Relaxed structures: BaCd

Films of BaCd with (110) faces were cut to different thicknesses. Each has the bulk's composition, and bare surfaces. The in-plane lattice was held at the bulk's, and all atoms relaxed.

BaCd (Pm-3m), relaxed in r2SCAN (VASP):
{"group": "Pm-3m", "cell": {"a": 4.23}, "sites": [["Ba", "1a", 0, 0, 0], ["Cd", "1b", 0.5, 0.5, 0.5]]}

The (110) surface of BaCd (Pm-3m), 5.9 Å film, relaxed in r2SCAN (VASP):
4
Lattice="4.2299 0 0 0 5.982 0 0 0 15.9306" pbc="T T F"
Ba 0 2.991 6.373
Cd 2.115 0 6.863
Cd 2.115 2.991 9.068
Ba 0 0 9.558

The (110) surface of BaCd (Pm-3m), 5.9 Å film, relaxed in PBEsol (Quantum ESPRESSO):
4
Lattice="4.1485 0 0 0 5.8668 0 0 0 15.9306" pbc="T T F"
Ba 0 2.933 6.357
Cd 2.074 0 6.905
Cd 2.074 2.933 9.026
Ba 0 0 9.574

The (110) surface of BaCd (Pm-3m), 8.8 Å film, relaxed in r2SCAN (VASP):
6
Lattice="4.2299 0 0 0 5.982 0 0 0 18.8612" pbc="T T F"
Ba 0 2.991 6.424
Cd 2.115 0 6.654
Ba 0 0 9.431
Cd 2.115 2.991 9.431
Cd 2.115 0 12.207
Ba 0 2.991 12.437

The (110) surface of BaCd (Pm-3m), 8.8 Å film, relaxed in PBEsol (Quantum ESPRESSO):
6
Lattice="4.1485 0 0 0 5.8668 0 0 0 18.8612" pbc="T T F"
Ba 0 2.933 6.466
Cd 2.074 0 6.701
Ba 0 0 9.431
Cd 2.074 2.933 9.431
Cd 2.074 0 12.16
Ba 0 2.933 12.395

The (110) surface of BaCd (Pm-3m), 11.7 Å film, relaxed in r2SCAN (VASP):
8
Lattice="4.2299 0 0 0 5.982 0 0 0 21.7919" pbc="T T F"
Ba 0 2.991 6.324
Cd 2.115 0 6.714
Cd 2.115 2.991 9.163
Ba 0 0 9.507
Ba 0 2.991 12.285
Cd 2.115 0 12.629
Cd 2.115 2.991 15.078
Ba 0 0 15.467

The (110) surface of BaCd (Pm-3m), 11.7 Å film, relaxed in PBEsol (Quantum ESPRESSO):
8
Lattice="4.1485 0 0 0 5.8668 0 0 0 21.7919" pbc="T T F"
Ba 0 2.933 6.389
Cd 2.074 0 6.804
Cd 2.074 2.933 9.187
Ba 0 0 9.553
Ba 0 2.933 12.239
Cd 2.074 0 12.605
Cd 2.074 2.933 14.988
Ba 0 0 15.403

The (110) surface of BaCd (Pm-3m), 14.7 Å film, relaxed in r2SCAN (VASP):
10
Lattice="4.2299 0 0 0 5.982 0 0 0 24.7225" pbc="T T F"
Ba 0 2.991 6.326
Cd 2.115 0 6.619
Cd 2.115 2.991 9.246
Ba 0 0 9.437
Cd 2.115 0 12.361
Ba 0 2.991 12.361
Ba 0 0 15.285
Cd 2.115 2.991 15.476
Cd 2.115 0 18.103
Ba 0 2.991 18.397

The (110) surface of BaCd (Pm-3m), 14.7 Å film, relaxed in PBEsol (Quantum ESPRESSO):
10
Lattice="4.1485 0 0 0 5.8668 0 0 0 24.7225" pbc="T T F"
Ba 0 2.933 6.427
Cd 2.074 0 6.744
Cd 2.074 2.933 9.307
Ba 0 0 9.505
Cd 2.074 0 12.361
Ba 0 2.933 12.361
Ba 0 0 15.218
Cd 2.074 2.933 15.416
Cd 2.074 0 17.979
Ba 0 2.933 18.295
